Relaxed structures: MoSi4C5

One point defect at a time was put into MoSi4C5: C vacancy (site 4 of 5); Si vacancy (site 1 of 4); C-on-Si antisite (site 2 of 4). The perfect cell has 40 atoms. Its lattice was held, and the atoms relaxed.

A neutral C vacancy (site 4 of 5) in MoSi4C5 (P3m1), 40-atom cell, relaxed in r2SCAN (VASP):
{"group": "P3m1", "cell": {"a": 6.182, "c": 13.099}, "sites": [["C", "1a", 0, 0, 0.0579], ["C", "1b", "1/3", "2/3", 0.6317], ["C", "1c", "2/3", "1/3", 0.2501], ["C", "1c", "2/3", "1/3", 0.8654], ["C", "3d", 0.1668, 0.3336, 0.2487], ["C", "3d", 0.1723, 0.3447, 0.8706], ["C", "3d", 0.3424, 0.1712, 0.6304], ["C", "3d", 0.5009, 0.0019, 0.0584], ["C", "3d", 0.501, 0.002, 0.4414], ["Mo", "1b", "1/3", "2/3", 0.7953], ["Mo", "3d", 0.3171, 0.1586, 0.7955], ["Si", "1a", 0, 0, 0.2015], ["Si", "1a", 0, 0, 0.6389], ["Si", "1c", "2/3", "1/3", 0.0075], ["Si", "1c", "2/3", "1/3", 0.3941], ["Si", "3d", 0.002, 0.501, 0.5873], ["Si", "3d", 0.1677, 0.3354, 0.0127], ["Si", "3d", 0.1701, 0.3401, 0.3916], ["Si", "3d", 0.5011, 0.0022, 0.2016]]}

A neutral C vacancy (site 4 of 5) in MoSi4C5 (P3m1), 40-atom cell, relaxed in PBE (VASP):
{"group": "P3m1", "cell": {"a": 6.209, "c": 13.167}, "sites": [["C", "1a", 0, 0, 0.0578], ["C", "1b", "1/3", "2/3", 0.6321], ["C", "1c", "2/3", "1/3", 0.25], ["C", "1c", "2/3", "1/3", 0.8661], ["C", "3d", 0.1668, 0.3336, 0.2487], ["C", "3d", 0.1716, 0.3432, 0.8699], ["C", "3d", 0.3425, 0.1712, 0.631], ["C", "3d", 0.5008, 0.0016, 0.0583], ["C", "3d", 0.501, 0.002, 0.4416], ["Mo", "1b", "1/3", "2/3", 0.7946], ["Mo", "3d", 0.3206, 0.1603, 0.7955], ["Si", "1a", 0, 0, 0.2015], ["Si", "1a", 0, 0, 0.6382], ["Si", "1c", "2/3", "1/3", 0.0084], ["Si", "1c", "2/3", "1/3", 0.3942], ["Si", "3d", 0.002, 0.501, 0.5874], ["Si", "3d", 0.1675, 0.3349, 0.0122], ["Si", "3d", 0.1696, 0.3392, 0.3919], ["Si", "3d", 0.5009, 0.0018, 0.2017]]}

A neutral Si vacancy (site 1 of 4) in MoSi4C5 (P3m1), 40-atom cell, relaxed in r2SCAN (VASP):
{"group": "P3m1", "cell": {"a": 6.182, "c": 13.099}, "sites": [["C", "1a", 0, 0, 0.0567], ["C", "1a", 0, 0, 0.4362], ["C", "1b", "1/3", "2/3", 0.6328], ["C", "1c", "2/3", "1/3", 0.2499], ["C", "1c", "2/3", "1/3", 0.8655], ["C", "3d", 0.1677, 0.3354, 0.2498], ["C", "3d", 0.172, 0.3439, 0.8648], ["C", "3d", 0.37, 0.185, 0.6472], ["C", "3d", 0.5002, 0.0005, 0.0566], ["C", "3d", 0.5004, 0.0008, 0.4435], ["Mo", "1b", "1/3", "2/3", 0.7945], ["Mo", "3d", 0.3302, 0.1651, 0.7926], ["Si", "1a", 0, 0, 0.2054], ["Si", "1c", "2/3", "1/3", 0.0106], ["Si", "1c", "2/3", "1/3", 0.3961], ["Si", "3d", 0.0012, 0.5006, 0.2036], ["Si", "3d", 0.0047, 0.5024, 0.5872], ["Si", "3d", 0.1636, 0.3272, 0.398], ["Si", "3d", 0.1669, 0.3337, 0.0111]]}

A neutral Si vacancy (site 1 of 4) in MoSi4C5 (P3m1), 40-atom cell, relaxed in PBE (VASP):
{"group": "P3m1", "cell": {"a": 6.209, "c": 13.167}, "sites": [["C", "1a", 0, 0, 0.0569], ["C", "1a", 0, 0, 0.4358], ["C", "1b", "1/3", "2/3", 0.6333], ["C", "1c", "2/3", "1/3", 0.2499], ["C", "1c", "2/3", "1/3", 0.8651], ["C", "3d", 0.1677, 0.3355, 0.2498], ["C", "3d", 0.1719, 0.3437, 0.8648], ["C", "3d", 0.3701, 0.1851, 0.6473], ["C", "3d", 0.5003, 0.0005, 0.0566], ["C", "3d", 0.5004, 0.0008, 0.4435], ["Mo", "1b", "1/3", "2/3", 0.7946], ["Mo", "3d", 0.3302, 0.1651, 0.7927], ["Si", "1a", 0, 0, 0.2054], ["Si", "1c", "2/3", "1/3", 0.0104], ["Si", "1c", "2/3", "1/3", 0.3961], ["Si", "3d", 0.0011, 0.5006, 0.2034], ["Si", "3d", 0.0048, 0.5024, 0.5875], ["Si", "3d", 0.164, 0.3279, 0.3979], ["Si", "3d", 0.1668, 0.3337, 0.011]]}

A neutral C-on-Si antisite (site 2 of 4) in MoSi4C5 (P3m1), 40-atom cell, relaxed in r2SCAN (VASP):
{"group": "P3m1", "cell": {"a": 6.182, "c": 13.099}, "sites": [["C", "1a", 0, 0, 0.0736], ["C", "1a", 0, 0, 0.2016], ["C", "1a", 0, 0, 0.4436], ["C", "1b", "1/3", "2/3", 0.6352], ["C", "1c", "2/3", "1/3", 0.2502], ["C", "1c", "2/3", "1/3", 0.8653], ["C", "3d", 0.0015, 0.5007, 0.4401], ["C", "3d", 0.1528, 0.3056, 0.2458], ["C", "3d", 0.165, 0.3299, 0.8701], ["C", "3d", 0.3338, 0.1669, 0.634], ["C", "3d", 0.5007, 0.0015, 0.058], ["Mo", "1b", "1/3", "2/3", 0.7994], ["Mo", "3d", 0.3311, 0.1656, 0.7966], ["Si", "1a", 0, 0, 0.5892], ["Si", "1c", "2/3", "1/3", 0.0109], ["Si", "1c", "2/3", "1/3", 0.3953], ["Si", "3d", 0.0013, 0.5007, 0.588], ["Si", "3d", 0.164, 0.3279, 0.3935], ["Si", "3d", 0.1653, 0.3306, 0.0164], ["Si", "3d", 0.5026, 0.0052, 0.2027]]}

A neutral C-on-Si antisite (site 2 of 4) in MoSi4C5 (P3m1), 40-atom cell, relaxed in PBE (VASP):
{"group": "P3m1", "cell": {"a": 6.209, "c": 13.167}, "sites": [["C", "1a", 0, 0, 0.0747], ["C", "1a", 0, 0, 0.2017], ["C", "1a", 0, 0, 0.4438], ["C", "1b", "1/3", "2/3", 0.6357], ["C", "1c", "2/3", "1/3", 0.2502], ["C", "1c", "2/3", "1/3", 0.8651], ["C", "3d", 0.0016, 0.5008, 0.44], ["C", "3d", 0.1515, 0.3031, 0.2455], ["C", "3d", 0.165, 0.33, 0.87], ["C", "3d", 0.3339, 0.167, 0.6345], ["C", "3d", 0.5007, 0.0015, 0.058], ["Mo", "1b", "1/3", "2/3", 0.7991], ["Mo", "3d", 0.3311, 0.1655, 0.7963], ["Si", "1a", 0, 0, 0.5894], ["Si", "1c", "2/3", "1/3", 0.0108], ["Si", "1c", "2/3", "1/3", 0.3953], ["Si", "3d", 0.0014, 0.5007, 0.588], ["Si", "3d", 0.1639, 0.3277, 0.3933], ["Si", "3d", 0.1651, 0.3302, 0.0164], ["Si", "3d", 0.5025, 0.005, 0.2028]]}
